Relaxed structures: K3NaS4O10

In K3NaS4O10, every S atom was replaced by Se or Te. Each began in the structure of K3NaS4O10, and the atoms and the lattice relaxed within its symmetry.

K3NaS4O10 (Pm), relaxed in r2SCAN (our DFT code):
{"group": "Pm", "cell": {"a": 6.821, "b": 5.983, "c": 7.389, "beta": 102.16}, "sites": [["K", "1a", 0.2806, 0, 0.5609], ["K", "1a", 0.8601, 0, 0.8375], ["K", "1b", 0.7117, 0.5, 0.428], ["Na", "1b", 0.1469, 0.5, 0.1949], ["O", "1a", 0.8413, 0, 0.466], ["O", "1b", 0.1505, 0.5, 0.5409], ["O", "2c", 0.1356, 0.2961, 0.8262], ["O", "2c", 0.4085, 0.2055, 0.252], ["O", "2c", 0.5757, 0.2951, 0.7232], ["O", "2c", 0.8833, 0.205, 0.1897], ["S", "1a", 0.46, 0, 0.1555], ["S", "1a", 0.8058, 0, 0.2622], ["S", "1b", 0.2015, 0.5, 0.7456], ["S", "1b", 0.5353, 0.5, 0.8263]]}

K3NaS4O10 (Pm), relaxed in AM05 (VASP):
{"group": "Pm", "cell": {"a": 6.892, "b": 6.016, "c": 7.77, "beta": 101.37}, "sites": [["K", "1a", 0.2837, 0, 0.564], ["K", "1a", 0.86, 0, 0.8405], ["K", "1b", 0.7119, 0.5, 0.4326], ["Na", "1b", 0.1493, 0.5, 0.2209], ["O", "1a", 0.8461, 0, 0.4572], ["O", "1b", 0.1534, 0.5, 0.5397], ["O", "2c", 0.1316, 0.2956, 0.8093], ["O", "2c", 0.4104, 0.205, 0.2621], ["O", "2c", 0.5763, 0.2955, 0.7192], ["O", "2c", 0.8803, 0.2047, 0.1903], ["S", "1a", 0.4613, 0, 0.1696], ["S", "1a", 0.8061, 0, 0.2629], ["S", "1b", 0.1993, 0.5, 0.735], ["S", "1b", 0.5316, 0.5, 0.8156]]}

K3NaS4O10 (Pm), relaxed in r2SCAN+D3(BJ) (our DFT code):
{"group": "Pm", "cell": {"a": 6.774, "b": 5.95, "c": 7.276, "beta": 102.66}, "sites": [["K", "1a", 0.2803, 0, 0.56], ["K", "1a", 0.8618, 0, 0.8381], ["K", "1b", 0.7112, 0.5, 0.4276], ["Na", "1b", 0.1449, 0.5, 0.1897], ["O", "1a", 0.8399, 0, 0.468], ["O", "1b", 0.1509, 0.5, 0.5397], ["O", "2c", 0.1364, 0.2954, 0.8295], ["O", "2c", 0.4068, 0.2065, 0.2493], ["O", "2c", 0.5773, 0.2942, 0.7258], ["O", "2c", 0.8836, 0.2061, 0.1886], ["S", "1a", 0.4573, 0, 0.1508], ["S", "1a", 0.805, 0, 0.261], ["S", "1b", 0.2026, 0.5, 0.7478], ["S", "1b", 0.5381, 0.5, 0.831]]}

K3NaSe4O10 (Pm), unstable to distortion according to a learned potential, relaxed in PBEsol (our DFT code) (doubtful: two programs disagree under PBEsol):
{"group": "Pm", "cell": {"a": 7.3, "b": 6.116, "c": 7.651, "beta": 106.37}, "sites": [["K", "1a", 0.2755, 0, 0.5679], ["K", "1a", 0.8797, 0, 0.8122], ["K", "1b", 0.719, 0.5, 0.4257], ["Na", "1b", 0.1225, 0.5, 0.2169], ["O", "1a", 0.873, 0, 0.4553], ["O", "1b", 0.126, 0.5, 0.5448], ["O", "2c", 0.1552, 0.2765, 0.8603], ["O", "2c", 0.3763, 0.2173, 0.2766], ["O", "2c", 0.6035, 0.2832, 0.71], ["O", "2c", 0.868, 0.2244, 0.1473], ["Se", "1a", 0.3893, 0, 0.1504], ["Se", "1a", 0.7875, 0, 0.2287], ["Se", "1b", 0.2229, 0.5, 0.7707], ["Se", "1b", 0.5988, 0.5, 0.8393]]}

K3NaTe4O10 (Pm), unstable to distortion according to a learned potential, relaxed in PBEsol (our DFT code) (doubtful: two programs disagree under PBEsol):
{"group": "Pm", "cell": {"a": 7.553, "b": 5.775, "c": 9.015, "beta": 106.11}, "sites": [["K", "1a", 0.4723, 0, 0.5045], ["K", "1b", 0.5182, 0.5, 0.2178], ["K", "1b", 0.7605, 0.5, 0.8858], ["Na", "1a", 0.2335, 0, 0.1106], ["O", "1a", 0.5778, 0, 0.2419], ["O", "1b", 0.4283, 0.5, 0.9165], ["O", "2c", 0.0999, 0.2413, 0.8931], ["O", "2c", 0.2346, 0.2655, 0.3043], ["O", "2c", 0.787, 0.2359, 0.6441], ["O", "2c", 0.8565, 0.2696, 0.1695], ["Te", "1a", 0.8307, 0, 0.2856], ["Te", "1a", 0.9598, 0, 0.6901], ["Te", "1b", 0.075, 0.5, 0.3247], ["Te", "1b", 0.1877, 0.5, 0.8007]]}

K3NaTe4O10 (Pm), unstable to distortion according to a learned potential, relaxed in AM05 (VASP):
{"group": "Pm", "cell": {"a": 7.712, "b": 5.796, "c": 9.47, "beta": 107.37}, "sites": [["K", "1a", 0.4759, 0, 0.4914], ["K", "1b", 0.521, 0.5, 0.2084], ["K", "1b", 0.7526, 0.5, 0.8891], ["Na", "1a", 0.2233, 0, 0.1032], ["O", "1a", 0.5966, 0, 0.2484], ["O", "1b", 0.42, 0.5, 0.9185], ["O", "2c", 0.0957, 0.2419, 0.8929], ["O", "2c", 0.2405, 0.2662, 0.2912], ["O", "2c", 0.7749, 0.2349, 0.6589], ["O", "2c", 0.8648, 0.2688, 0.1739], ["Te", "1a", 0.8454, 0, 0.2867], ["Te", "1a", 0.9454, 0, 0.699], ["Te", "1b", 0.0871, 0.5, 0.3158], ["Te", "1b", 0.181, 0.5, 0.8058]]}

K3NaTe4O10 (Pm), unstable to distortion according to a learned potential, relaxed in r2SCAN+D3(BJ) (our DFT code):
{"group": "Pm", "cell": {"a": 7.467, "b": 5.755, "c": 8.8, "beta": 105.17}, "sites": [["K", "1a", 0.4654, 0, 0.5121], ["K", "1b", 0.5266, 0.5, 0.2382], ["K", "1b", 0.7608, 0.5, 0.883], ["Na", "1a", 0.2406, 0, 0.1104], ["O", "1a", 0.5718, 0, 0.2364], ["O", "1b", 0.4323, 0.5, 0.9325], ["O", "2c", 0.0996, 0.2416, 0.8906], ["O", "2c", 0.2311, 0.266, 0.307], ["O", "2c", 0.7879, 0.2347, 0.6378], ["O", "2c", 0.8558, 0.2676, 0.1622], ["Te", "1a", 0.8253, 0, 0.2794], ["Te", "1a", 0.9615, 0, 0.6845], ["Te", "1b", 0.0686, 0.5, 0.324], ["Te", "1b", 0.1983, 0.5, 0.8044]]}

K3NaSe4O10 (Pm), held on the lattice of K3NaS4O10, relaxed in r2SCAN (our DFT code):
{"group": "Pm", "cell": {"a": 6.821, "b": 5.982, "c": 7.391, "beta": 102.17}, "sites": [["K", "1a", 0.2805, 0, 0.5711], ["K", "1a", 0.8707, 0, 0.8178], ["K", "1b", 0.71, 0.5, 0.413], ["Na", "1b", 0.1307, 0.5, 0.2029], ["O", "1a", 0.8706, 0, 0.4646], ["O", "1b", 0.1257, 0.5, 0.5455], ["O", "2c", 0.1469, 0.2754, 0.8696], ["O", "2c", 0.3775, 0.2217, 0.2718], ["O", "2c", 0.5997, 0.2797, 0.7041], ["O", "2c", 0.8794, 0.2285, 0.1516], ["Se", "1a", 0.4003, 0, 0.1444], ["Se", "1a", 0.7959, 0, 0.2377], ["Se", "1b", 0.2154, 0.5, 0.7713], ["Se", "1b", 0.5931, 0.5, 0.8376]]}

K3NaSe4O10 (Pm), held on the lattice of K3NaS4O10, relaxed in PBEsol (our DFT code):
{"group": "Pm", "cell": {"a": 6.839, "b": 5.967, "c": 7.457, "beta": 101.61}, "sites": [["K", "1a", 0.2844, 0, 0.5765], ["K", "1a", 0.8784, 0, 0.8066], ["K", "1b", 0.7085, 0.5, 0.4097], ["Na", "1b", 0.1244, 0.5, 0.1961], ["O", "1a", 0.8796, 0, 0.4529], ["O", "1b", 0.1173, 0.5, 0.5587], ["O", "2c", 0.1582, 0.2732, 0.8841], ["O", "2c", 0.3714, 0.2228, 0.2809], ["O", "2c", 0.6062, 0.2784, 0.7004], ["O", "2c", 0.8662, 0.2311, 0.1368], ["Se", "1a", 0.3904, 0, 0.1515], ["Se", "1a", 0.7889, 0, 0.2289], ["Se", "1b", 0.2218, 0.5, 0.7803], ["Se", "1b", 0.6023, 0.5, 0.8344]]}
